Orthorhombic HfVC from first principles

This crystal was derived from HfMoC (Fmmm; itself made from Ta2Si by substitution) by replacing Mo by V.

Method
The DFT code relaxed the cell in PBEsol, with the DFT code's soft PAW datasets, plane waves to 420 eV, Gaussian smearing of 0.1 eV. A copy was also relaxed with the hybrid HSE06.

Computing times, on virtual CPUs of a shared AMD EPYC server
Method | k-points | One run
PBEsol | 10×10×10 | 45 s on 1 CPU
r2SCAN | 10×10×10 | 76 s on 1 CPU
HSE06 | 8×8×8 | 56 s on 4 CPUs
PBEsol+DMFT (w2dynamics) | 10×10×10 | not given
One run is the wall time to compute the 6-atom cell from scratch, at fixed geometry with those k-points, plus any analysis of its bands, orbitals and charges, which differs between methods. DMFT's k-points and times are for primitive cells, which can have fewer atoms, and one run covers its bands and all the iterations of its loop.

The formation energy's elemental references include diamond-cubic C. The plasma energy is the unscreened one, from the bands' slopes on the Fermi surface, which was sampled on a fine grid of its own, and not on the k-mesh. It is not the plasmon's energy, which is shifted by transitions between bands. Among metals that have been measured, Drude fits to optical data mostly come within 10% of such values for simple and noble metals. They are up to about 40% lower for transition metals and their compounds, and lower still for strongly correlated ones. The mean over directions is a root mean square. Spin-orbit coupling can matter with Hf: in tests on metals with 5d elements, it lowered the plasma energy by 5% typically and 17% at most. The resistivity is only the part that phonons cause in a perfect, ordered crystal, by the Boltzmann equation with harmonic phonons and no thermal expansion. In tests, half of 74 compounds measured 1.1 to 2 times r2SCAN's value, or 1.2 to 2.1 times PBEsol's, in part from their defects. A quarter measured more, carbides often several times as much, and a few about a third less than was computed. Spin-orbit coupling is left out, and can matter with Hf: in tests with Ta, W, Re, Ir and Pt, leaving it out put the resistivity 4 to 36% low. With a mean free path under about 3 nm a real metal's resistivity begins to saturate. That is left out, and may be why PBEsol puts titanium's and vanadium's about 25% high. Vanadium's is 60% high in r2SCAN, which makes its coupling too strong. The mean over directions is the inverse of the mean conductivity, and is near a polycrystal's value. HSE06 tends to make a metal's bands too wide and its moments too large, so a GGA is often nearer to measurement.

Structure
The crystal is orthorhombic (Fmmm). Its primitive cell in JSON:
{"lattice_angstrom": [[0.0, 3.8803, 3.8118], [2.4236, 0.0, 3.8118], [2.4236, 3.8803, 0.0]], "species": ["C", "C", "V", "V", "Hf", "Hf"], "fractional": [[0.25, 0.25, 0.25], [0.75, 0.75, 0.75], [0.3315, 0.6685, 0.3315], [0.6685, 0.3315, 0.6685], [0.1727, 0.1727, 0.8273], [0.8273, 0.8273, 0.1727]]}

Properties
Method | Formation energy (eV/atom) | Volume per atom (Å³) | Resistivity from phonons at 300 K (mean over directions), in μΩ cm | Drude plasma energy (mean over directions), in eV
PBEsol | −0.147 | 11.95 | 40.4 | 4.20
HSE06 | −0.104 | 12.17 | n/a | n/a

It has no band gap in PBEsol, and the states at the Fermi level are mainly V d and Hf d. It has none in HSE06 either. Dynamical mean-field theory (PBEsol+DMFT in w2dynamics; U = 4.9 eV and J = 0.64 eV on V d) describes the paramagnet at 600 K. Such results depend on U and J. The paramagnet is a Fermi liquid. It has a mass enhancement of 1.2 and no large unscreened d moment.

Stability
At 0 K, PBEsol finds no imaginary vibration in a supercell of 384 atoms.